Relaxed structures: Ag3Cu4Al5

Hydrostatic pressure was applied to Ag3Cu4Al5. The atoms and the lattice relaxed at each pressure.

Ag3Cu4Al5 (Cmm2), at 5 GPa, relaxed in PBEsol (VASP):
{"group": "Cmm2", "cell": {"a": 4.763, "b": 8.326, "c": 8.63}, "sites": [["Ag", "2a", 0, 0, 0.1215], ["Ag", "4e", 0, 0.1622, 0.7462], ["Al", "2a", 0, 0, 0.4273], ["Al", "2b", 0, 0.5, 0.5904], ["Al", "2b", 0, 0.5, 0.9113], ["Al", "4e", 0, 0.3385, 0.2423], ["Cu", "4c", 0.25, 0.25, 0.0035], ["Cu", "4c", 0.25, 0.25, 0.4827]]}

Ag3Cu4Al5 (Cmm2), at 10 GPa, relaxed in PBEsol (VASP):
{"group": "Cmm2", "cell": {"a": 4.708, "b": 8.242, "c": 8.523}, "sites": [["Ag", "2a", 0, 0, 0.1209], ["Ag", "4e", 0, 0.1615, 0.7463], ["Al", "2a", 0, 0, 0.4255], ["Al", "2b", 0, 0.5, 0.591], ["Al", "2b", 0, 0.5, 0.9108], ["Al", "4e", 0, 0.3393, 0.2429], ["Cu", "4c", 0.25, 0.25, 0.0036], ["Cu", "4c", 0.25, 0.25, 0.4831]]}

Ag3Cu4Al5 (Cmm2), at 20 GPa, relaxed in PBEsol (VASP):
{"group": "Cmm2", "cell": {"a": 4.62, "b": 8.107, "c": 8.35}, "sites": [["Ag", "2a", 0, 0, 0.1202], ["Ag", "4e", 0, 0.1606, 0.7464], ["Al", "2a", 0, 0, 0.4233], ["Al", "2b", 0, 0.5, 0.5917], ["Al", "2b", 0, 0.5, 0.9103], ["Al", "4e", 0, 0.3405, 0.2437], ["Cu", "4c", 0.25, 0.25, 0.0038], ["Cu", "4c", 0.25, 0.25, 0.4834]]}
